ZrNiGe2Si2 (C2)

ZrNiGe2Si2 was modelled from TiNiGe2Si2 (C2; itself made from TiSi2 by substitution) by replacing Ti by Zr.

How was it computed?
We optimised the atoms and lattice with plane-wave PBEsol, keeping the symmetry. For comparison we relaxed it with the machine-learned potential PET-OMat-S and r2SCAN.

Computing times, on virtual CPUs of a shared Intel Xeon (Granite Rapids) server
Method | k-points | One run
PBEsol | 10×10×9 | 3.1 min on 2 CPUs
r2SCAN | 10×10×9 | 1.8 min on 2 CPUs
PET-OMat-S | n/a | under 1 s on 1 CPU
One run is the wall time to compute the 6-atom cell from scratch, at fixed geometry with those k-points, plus any analysis of its bands, orbitals and charges, which differs between methods.

A machine-learned potential finds that this structure, once disturbed, distorts and gains at least 84 meV per atom. The density of states is a broadened average over interpolated bands, and can be 20% or more from the value at the Fermi level itself. The properties listed below are for a state with no moment on Ni.

Where are the atoms?
data_ZrNiGe2Si2
_symmetry_space_group_name_H-M 'C2'
_symmetry_Int_Tables_number 5
_cell_length_a 5.045
_cell_length_b 8.207
_cell_length_c 5.07
_cell_angle_alpha 90
_cell_angle_beta 118.28
_cell_angle_gamma 90
loop_
_atom_site_label
_atom_site_fract_x
_atom_site_fract_y
_atom_site_fract_z
Si1 0 0.8145 0
Si2 0 0.5897 0.5
Zr1 0 0.257 0.5
Ni1 0 0.5161 0
Ge1 0 0.1562 0
Ge2 0 0.9164 0.5

What is known of its stability?
At 0 K, PET-OMat-S finds it unstable, with imaginary vibration at the zone centre (down to 34i cm⁻¹).

What does the calculation predict?
Formation energy (eV/atom): PBEsol gives −0.188, PET-OMat-S gives −0.133, r2SCAN gives −0.009
Volume per atom (Å³): PBEsol gives 15.40, PET-OMat-S gives 15.95, r2SCAN gives 15.76
Density of states at E_F (states/eV per atom): PBEsol gives 0.51, r2SCAN gives 0.48

It has no band gap in PBEsol, and the states at the Fermi level are mainly Ni d, Si p and Zr d.